Relaxed structures: Ga2TeSe

Sheets with different numbers of (0001) layers were taken from layered Ga2TeSe, stacked as in the bulk. Indices refer to the conventional cell of the ordered crystal (P-3m1). Each sheet stands free in vacuum, and its atoms and in-plane lattice relaxed.

A sheet of Ga2TeSe (P-3m1), 4 layers, relaxed in PBE+D3(BJ) (Quantum ESPRESSO):
16
Lattice="3.9261 0 0 -1.963 3.4001 0 0 0 42.2068" pbc="T T F"
Te 1.963 1.133 6.517
Ga 0 2.267 7.872
Ga 0 2.267 10.315
Se 1.963 1.133 11.423
Se 0 2.267 14.54
Ga 1.963 1.133 15.645
Ga 1.963 1.133 18.088
Te 0 2.267 19.442
Te 1.963 1.133 22.765
Ga 0 2.267 24.119
Ga 0 2.267 26.561
Se 1.963 1.133 27.667
Se 0 2.267 30.784
Ga 1.963 1.133 31.892
Ga 1.963 1.133 34.335
Te 0 2.267 35.69
